Relaxed structures: Hf2RuPdBi2

Films of Hf2RuPdBi2 with (010) faces were cut to different thicknesses. Each has the bulk's composition, and bare surfaces. Indices refer to the conventional cell of the ordered crystal (Fdd2). On the cubic axes of the simpler crystal in which Ru and Pd aren't told apart, (010) is of the type {110}. The in-plane lattice was held at the bulk's, and all atoms relaxed.

The (010) surface of Hf2RuPdBi2 (I-42d), 4.5 Å film, relaxed in PBEsol:
12
Lattice="7.7982 0.003 0 -2.5736 7.3613 0 0 0 15.3362" pbc="T T F"
Bi 2.544 6.444 6.12
Bi -0.083 2.855 6.309
Pd -2.493 7.29 6.544
Ru 2.701 3.648 6.745
Hf 2.72 0.963 6.818
Hf 5.098 4.571 6.961
Hf 6.385 0.891 8.375
Hf 1.433 4.643 8.519
Ru 1.414 7.329 8.592
Pd -1.206 3.61 8.793
Bi -1.369 6.536 9.028
Bi 3.831 2.764 9.216

The (010) surface of Hf2RuPdBi2 (I-42d), 6.8 Å film, relaxed in PBEsol:
18
Lattice="7.7982 0.003 0 -2.5736 7.3613 0 0 0 17.5961" pbc="T T F"
Bi -0.08 2.861 6.271
Bi 2.48 6.51 6.26
Pd 5.21 7.36 6.596
Hf 2.638 1.038 6.736
Hf 5.069 4.575 6.667
Ru 2.714 3.666 6.753
Bi -1.17 6.331 8.695
Ru 3.893 0.006 8.798
Hf 6.567 0.781 8.792
Pd -1.187 3.61 8.798
Hf 1.471 4.587 8.804
Bi 4.048 2.698 8.901
Ru -2.524 7.271 10.843
Hf 2.504 0.85 10.86
Hf 5.194 4.75 10.929
Pd 2.611 3.697 11
Bi -0.115 2.813 11.326
Bi 2.512 6.555 11.336

The (010) surface of Hf2RuPdBi2 (I-42d), 9.0 Å film, relaxed in PBEsol:
24
Lattice="7.7982 0.003 0 -2.5736 7.3613 0 0 0 19.8559" pbc="T T F"
Bi -0.087 2.859 6.245
Bi 2.475 6.516 6.261
Pd 5.211 7.359 6.632
Ru 2.708 3.663 6.738
Hf 5.068 4.595 6.676
Hf 2.627 1.003 6.765
Hf 6.509 0.831 8.742
Pd -1.238 3.649 8.741
Hf 1.422 4.607 8.684
Bi -1.236 6.397 8.837
Ru 1.322 7.355 8.796
Bi 3.992 2.713 8.924
Bi 0.093 2.712 10.932
Bi 2.663 6.398 11.019
Hf 2.61 0.829 11.114
Pd 2.661 3.65 11.114
Ru 5.222 7.357 11.06
Hf 5.321 4.609 11.172
Hf 6.526 1.005 13.091
Ru -1.191 3.661 13.118
Hf 1.169 4.593 13.18
Pd 1.311 7.358 13.224
Bi 3.812 2.86 13.611
Bi -1.424 6.514 13.595
